Relaxed structures: In3Ga3AlSb7

One point defect at a time was put into In3Ga3AlSb7: Ga-on-Sb antisite (site 6 of 7); H interstitial. The perfect cell has 42 atoms. Its lattice was held, and the atoms relaxed.

In3Ga3AlSb7 (Cm), relaxed in r2SCAN:
{"group": "Cm", "cell": {"a": 7.743, "b": 4.47, "c": 25.729, "beta": 95.76}, "sites": [["Al", "2a", 0.4983, 0.5, 0.9951], ["Ga", "2a", 0.0739, 0.5, 0.7216], ["Ga", "2a", 0.2859, 0, 0.8578], ["Ga", "2a", 0.4276, 0, 0.2828], ["In", "2a", 0.1419, 0, 0.4258], ["In", "2a", 0.2128, 0.5, 0.1384], ["In", "2a", 0.3591, 0.5, 0.577], ["Sb", "2a", 0.0394, 0.5, 0.6179], ["Sb", "2a", 0.1051, 0, 0.3152], ["Sb", "2a", 0.1758, 0.5, 0.0277], ["Sb", "2a", 0.2514, 0, 0.754], ["Sb", "2a", 0.3223, 0.5, 0.4669], ["Sb", "2a", 0.393, 0, 0.1792], ["Sb", "2a", 0.4635, 0.5, 0.8906]]}

In3Ga3AlSb7 (Cm), relaxed in PBEsol:
{"group": "Cm", "cell": {"a": 7.713, "b": 4.453, "c": 25.582, "beta": 95.77}, "sites": [["Al", "2a", 0.4982, 0.5, 0.995], ["Ga", "2a", 0.0741, 0.5, 0.7222], ["Ga", "2a", 0.2859, 0, 0.858], ["Ga", "2a", 0.4277, 0, 0.2829], ["In", "2a", 0.1418, 0, 0.4257], ["In", "2a", 0.2127, 0.5, 0.1381], ["In", "2a", 0.3592, 0.5, 0.5772], ["Sb", "2a", 0.0395, 0.5, 0.6182], ["Sb", "2a", 0.1051, 0, 0.3151], ["Sb", "2a", 0.1757, 0.5, 0.0275], ["Sb", "2a", 0.2513, 0, 0.7539], ["Sb", "2a", 0.3223, 0.5, 0.467], ["Sb", "2a", 0.393, 0, 0.1791], ["Sb", "2a", 0.4633, 0.5, 0.8902]]}

In3Ga3AlSb7 (started in Cm), relaxed in HSEsol:
{"group": "R3m", "cell": {"a": 4.425, "c": 75.885}, "sites": [["Al", "3a", 0, 0, 0.9985], ["Ga", "3a", 0, 0, 0.2859], ["Ga", "3a", 0, 0, 0.4277], ["Ga", "3a", 0, 0, 0.5738], ["In", "3a", 0, 0, 0.1421], ["In", "3a", 0, 0, 0.7129], ["In", "3a", 0, 0, 0.859], ["Sb", "3a", 0, 0, 0.1052], ["Sb", "3a", 0, 0, 0.2512], ["Sb", "3a", 0, 0, 0.3931], ["Sb", "3a", 0, 0, 0.5391], ["Sb", "3a", 0, 0, 0.676], ["Sb", "3a", 0, 0, 0.8223], ["Sb", "3a", 0, 0, 0.9635]]}

In3Ga3AlSb7 (started in Cm), relaxed in HSE06:
{"group": "R3m", "cell": {"a": 4.468, "c": 76.706}, "sites": [["Al", "3a", 0, 0, 0.9985], ["Ga", "3a", 0, 0, 0.2859], ["Ga", "3a", 0, 0, 0.4276], ["Ga", "3a", 0, 0, 0.5737], ["In", "3a", 0, 0, 0.1421], ["In", "3a", 0, 0, 0.7129], ["In", "3a", 0, 0, 0.859], ["Sb", "3a", 0, 0, 0.1052], ["Sb", "3a", 0, 0, 0.2513], ["Sb", "3a", 0, 0, 0.393], ["Sb", "3a", 0, 0, 0.5391], ["Sb", "3a", 0, 0, 0.676], ["Sb", "3a", 0, 0, 0.8223], ["Sb", "3a", 0, 0, 0.9636]]}

A neutral Ga-on-Sb antisite (site 6 of 7) in In3Ga3AlSb7 (Cm), 42-atom cell, relaxed in r2SCAN:
42
Lattice="-6.7053 -3.8713 0 -6.7053 3.8713 0 2.2351 -1.2904 -25.5988" pbc="T T T"
Sb -6.705 -3.869 -24.881
Sb -8.942 -0.001 -24.881
Sb -4.467 -0.002 -24.881
In -0.001 -0.197 -22.041
In -8.77 0.099 -22.041
In -4.644 0.1 -22.04
Sb -4.47 -2.581 -21.044
Sb -2.236 1.291 -21.044
Ga -6.706 1.291 -20.857
Ga -4.471 -2.581 -18.381
Ga -6.706 1.291 -18.446
Ga -2.235 1.291 -18.381
Sb -6.706 -1.284 -17.538
Sb -2.23 -1.293 -17.537
Sb -4.476 2.578 -17.538
In -11.164 -1.283 -14.717
In -6.706 -1.304 -14.717
In -2.248 -1.283 -14.716
Sb -8.932 0.006 -13.646
Sb -4.481 0.006 -13.646
Sb -0.001 -0.01 -13.646
In -8.938 0.001 -10.834
In -4.473 0.001 -10.834
In 0.001 -0.003 -10.834
Sb -4.469 -2.581 -9.782
Sb -6.705 1.291 -9.774
Sb -2.235 1.29 -9.782
Ga -4.469 -2.581 -7.127
Ga -6.705 1.29 -7.122
Ga -2.234 1.29 -7.127
Sb -6.704 -1.292 -6.296
Sb -2.235 -1.291 -6.294
Sb -4.469 2.581 -6.296
Ga -6.705 -1.291 -3.636
Ga -2.235 -1.291 -3.633
Ga -4.469 2.581 -3.636
Sb -6.703 -3.871 -2.799
Sb -8.94 -0.002 -2.799
Sb -4.472 0.001 -2.799
Al -8.94 0.008 -0.118
Al -4.463 -0.004 -0.118
Al -0.007 -0.005 -0.118

A neutral Ga-on-Sb antisite (site 6 of 7) in In3Ga3AlSb7 (Cm), 42-atom cell, relaxed in PBEsol:
42
Lattice="-6.6794 -3.8564 0 -6.6794 3.8564 0 2.2265 -1.2855 -25.4528" pbc="T T T"
Sb -6.68 -3.852 -24.737
Sb -8.91 -0.002 -24.737
Sb -4.449 -0.002 -24.736
In -0.001 -0.202 -21.914
In -8.732 0.102 -21.914
In -4.63 0.102 -21.912
Sb -4.454 -2.571 -20.934
Sb -2.227 1.286 -20.934
Ga -6.681 1.286 -20.73
Ga -4.454 -2.571 -18.279
Ga -6.681 1.286 -18.321
Ga -2.227 1.286 -18.279
Sb -6.68 -1.28 -17.442
Sb -2.223 -1.288 -17.442
Sb -4.458 2.569 -17.442
In -11.12 -1.277 -14.636
In -6.68 -1.3 -14.636
In -2.241 -1.277 -14.636
Sb -8.896 0.006 -13.572
Sb -4.464 0.007 -13.572
Sb -0.001 -0.011 -13.572
In -8.903 0 -10.774
In -4.455 0.001 -10.774
In 0.001 -0.003 -10.774
Sb -4.452 -2.571 -9.727
Sb -6.679 1.285 -9.719
Sb -2.226 1.284 -9.727
Ga -4.451 -2.572 -7.08
Ga -6.678 1.285 -7.073
Ga -2.225 1.284 -7.08
Sb -6.678 -1.287 -6.262
Sb -2.226 -1.286 -6.26
Sb -4.451 2.571 -6.262
Ga -6.679 -1.286 -3.61
Ga -2.226 -1.286 -3.606
Ga -4.452 2.571 -3.61
Sb -6.677 -3.856 -2.788
Sb -8.905 -0.002 -2.788
Sb -4.455 0.001 -2.788
Al -8.905 0.01 -0.114
Al -4.445 -0.005 -0.114
Al -0.009 -0.006 -0.114

A neutral Ga-on-Sb antisite (site 6 of 7) in In3Ga3AlSb7 (Cm), 42-atom cell, relaxed in HSE06:
42
Lattice="-6.7021 -3.8695 0 -6.7021 3.8695 0 2.234 -1.2898 -25.5687" pbc="T T T"
Sb -6.708 -3.861 -24.861
Sb -8.947 0.001 -24.861
Sb -4.477 0.005 -24.87
In 0.015 -0.19 -22.025
In -8.764 0.082 -22.025
In -4.627 0.092 -22.036
Sb -4.46 -2.568 -21.017
Sb -2.24 1.277 -21.017
Ga -6.723 1.302 -20.81
Ga -6.687 1.281 -18.382
Ga -4.461 -2.581 -18.343
Ga -2.23 1.284 -18.343
Sb -6.697 -1.293 -17.496
Sb -2.221 -1.297 -17.498
Sb -4.463 2.576 -17.496
In -11.154 -1.284 -14.676
In -6.7 -1.307 -14.676
In -2.241 -1.286 -14.677
Sb -8.924 0.003 -13.628
Sb -4.474 0.003 -13.633
Sb 0.003 -0.012 -13.628
In -8.934 0.001 -10.819
In -4.47 0.001 -10.821
In 0 -0.003 -10.819
Sb -4.468 -2.579 -9.784
Sb -6.702 1.29 -9.777
Sb -2.235 1.29 -9.784
Ga -4.469 -2.578 -7.129
Ga -6.704 1.291 -7.123
Ga -2.236 1.29 -7.129
Sb -6.704 -1.289 -6.298
Sb -2.237 -1.288 -6.297
Sb -4.469 2.581 -6.298
Ga -6.705 -1.288 -3.636
Ga -2.239 -1.287 -3.633
Ga -4.471 2.581 -3.636
Sb -6.704 -3.867 -2.805
Sb -8.94 0 -2.805
Sb -4.474 0.004 -2.799
Al -8.947 0.011 -0.128
Al -4.466 -0.001 -0.12
Al -0.015 0.004 -0.128

A neutral H interstitial in In3Ga3AlSb7 (Cm), 42-atom cell, spin-polarized, relaxed in r2SCAN:
43
Lattice="-6.7053 -3.8713 0 -6.7053 3.8713 0 2.2351 -1.2904 -25.5988" pbc="T T T"
Sb 0.05 -0.029 -24.96
Sb -8.895 -0.027 -24.928
Sb -4.424 -0.026 -24.928
In -4.402 -0.053 -22.102
In -8.86 -0.032 -22.102
In 0.067 -0.039 -22.143
Sb -4.41 -2.633 -21.064
Sb -2.155 1.244 -21.083
Sb -6.63 1.264 -21.064
Ga -1.906 1.1 -18.471
Ga -4.43 -2.507 -18.429
Ga -6.749 1.219 -18.429
H -3.305 1.908 -17.873
Sb -2.185 -1.374 -17.525
Sb -6.608 -1.292 -17.525
Sb -4.889 2.822 -17.379
In -6.704 -1.305 -14.686
In -2.222 -1.284 -14.686
In -4.516 2.608 -14.578
Sb -8.933 0.006 -13.65
Sb -4.471 -0.009 -13.65
Sb -0.04 0.023 -13.563
In -8.927 -0.006 -10.815
In -4.458 -0.008 -10.815
In -0.008 0.005 -10.744
Sb -4.451 -2.584 -9.772
Sb -6.693 1.275 -9.772
Sb -2.245 1.296 -9.754
Ga -4.444 -2.591 -7.112
Ga -6.683 1.273 -7.112
Ga -2.222 1.283 -7.099
Sb -6.682 -1.307 -6.312
Sb -2.209 -1.303 -6.312
Sb -4.453 2.571 -6.307
Ga -6.672 -1.311 -3.655
Ga -2.201 -1.31 -3.655
Ga -4.438 2.562 -3.652
Sb -8.905 -0.019 -2.839
Sb -4.436 -0.021 -2.839
Sb 0.036 -0.021 -2.837
Al -8.895 -0.022 -0.17
Al -4.428 -0.028 -0.17
Al -6.655 3.842 -0.171

A neutral H interstitial in In3Ga3AlSb7 (Cm), 42-atom cell, spin-polarized, relaxed in PBEsol:
43
Lattice="-6.6794 -3.8564 0 -6.6794 3.8564 0 2.2265 -1.2855 -25.4528" pbc="T T T"
Sb -8.859 -0.028 -24.788
Sb -4.405 -0.026 -24.788
Sb 0.051 -0.029 -24.822
In -4.385 -0.056 -21.979
In -8.823 -0.031 -21.979
In 0.065 -0.037 -22.019
Sb -2.149 1.241 -20.966
Sb -4.393 -2.626 -20.948
Sb -6.602 1.261 -20.948
Ga -1.887 1.089 -18.366
Ga -4.408 -2.487 -18.325
Ga -6.73 1.204 -18.325
H -3.306 1.909 -17.767
Sb -2.169 -1.366 -17.414
Sb -6.581 -1.295 -17.414
Sb -4.879 2.817 -17.284
In -6.681 -1.303 -14.594
In -2.212 -1.275 -14.594
In -4.504 2.6 -14.499
Sb -8.902 0.006 -13.574
Sb -4.456 -0.006 -13.574
Sb -0.04 0.023 -13.476
In -8.894 -0.007 -10.758
In -4.441 -0.007 -10.758
In -0.007 0.004 -10.674
Sb -4.431 -2.573 -9.718
Sb -6.667 1.267 -9.718
Sb -2.239 1.293 -9.698
Ga -4.425 -2.581 -7.069
Ga -6.657 1.266 -7.069
Ga -2.214 1.278 -7.054
Sb -6.656 -1.303 -6.279
Sb -2.2 -1.297 -6.279
Sb -4.436 2.561 -6.274
Ga -6.645 -1.306 -3.632
Ga -2.191 -1.305 -3.632
Ga -4.421 2.553 -3.629
Sb -8.87 -0.019 -2.828
Sb -4.418 -0.021 -2.828
Sb 0.036 -0.021 -2.825
Al -8.859 -0.022 -0.169
Al -4.411 -0.029 -0.169
Al -6.628 3.827 -0.168

A neutral H interstitial in In3Ga3AlSb7 (Cm), 42-atom cell, spin-polarized, relaxed in HSEsol:
43
Lattice="-6.6379 -3.8324 0 -6.6379 3.8324 0 2.2126 -1.2775 -25.295" pbc="T T T"
Sb -8.804 -0.029 -24.62
Sb -4.377 -0.026 -24.62
Sb 0.052 -0.03 -24.648
In 0.066 -0.038 -21.863
In -8.772 -0.036 -21.826
In -4.355 -0.05 -21.826
Sb -4.364 -2.605 -20.812
Sb -6.564 1.249 -20.812
Sb -2.132 1.231 -20.823
Ga -4.369 -2.48 -18.2
Ga -1.891 1.092 -18.226
Ga -6.674 1.191 -18.2
H -3.278 1.893 -17.621
Sb -2.148 -1.365 -17.311
Sb -6.53 -1.29 -17.311
Sb -4.873 2.814 -17.165
In -6.634 -1.295 -14.514
In -2.196 -1.272 -14.514
In -4.476 2.584 -14.411
Sb -8.844 0.003 -13.499
Sb -4.424 -0.007 -13.499
Sb -0.041 0.024 -13.402
In -8.841 -0.005 -10.705
In -4.416 -0.005 -10.705
In -0.012 0.007 -10.625
Sb -4.409 -2.556 -9.676
Sb -6.629 1.263 -9.676
Sb -2.228 1.286 -9.655
Ga -4.399 -2.564 -7.045
Ga -6.617 1.259 -7.045
Ga -2.201 1.271 -7.03
Sb -6.615 -1.294 -6.249
Sb -2.187 -1.289 -6.249
Sb -4.41 2.546 -6.244
Ga -6.604 -1.298 -3.617
Ga -2.178 -1.297 -3.617
Ga -4.394 2.537 -3.614
Sb -8.816 -0.019 -2.806
Sb -4.391 -0.021 -2.806
Sb 0.035 -0.02 -2.804
Al -8.804 -0.024 -0.156
Al -4.381 -0.029 -0.156
Al -6.587 3.803 -0.158

A neutral H interstitial in In3Ga3AlSb7 (Cm), 42-atom cell, spin-polarized, relaxed in HSE06:
43
Lattice="-6.7021 -3.8695 0 -6.7021 3.8695 0 2.234 -1.2898 -25.5687" pbc="T T T"
Sb -8.888 -0.029 -24.891
Sb -4.419 -0.027 -24.891
Sb 0.054 -0.031 -24.921
In -4.397 -0.051 -22.068
In -8.856 -0.036 -22.068
In 0.07 -0.04 -22.107
Sb -2.15 1.241 -21.059
Sb -4.406 -2.63 -21.041
Sb -6.627 1.261 -21.041
Ga -4.419 -2.501 -18.401
Ga -1.911 1.103 -18.435
Ga -6.746 1.208 -18.401
H -3.314 1.914 -17.832
Sb -2.176 -1.376 -17.499
Sb -6.599 -1.297 -17.499
Sb -4.906 2.833 -17.355
In -6.699 -1.304 -14.669
In -2.22 -1.286 -14.669
In -4.518 2.608 -14.566
Sb -8.93 0.003 -13.641
Sb -4.467 -0.007 -13.641
Sb -0.041 0.024 -13.553
In -8.927 -0.005 -10.815
In -4.459 -0.006 -10.815
In -0.011 0.007 -10.744
Sb -4.453 -2.581 -9.778
Sb -6.693 1.277 -9.778
Sb -2.247 1.297 -9.759
Ga -4.442 -2.59 -7.119
Ga -6.68 1.272 -7.119
Ga -2.221 1.282 -7.105
Sb -6.679 -1.306 -6.309
Sb -2.208 -1.302 -6.309
Sb -4.451 2.57 -6.305
Ga -6.668 -1.31 -3.65
Ga -2.199 -1.309 -3.65
Ga -4.435 2.561 -3.647
Sb -8.9 -0.019 -2.826
Sb -4.433 -0.021 -2.826
Sb 0.037 -0.021 -2.825
Al -8.888 -0.024 -0.158
Al -4.423 -0.029 -0.158
Al -6.649 3.839 -0.161
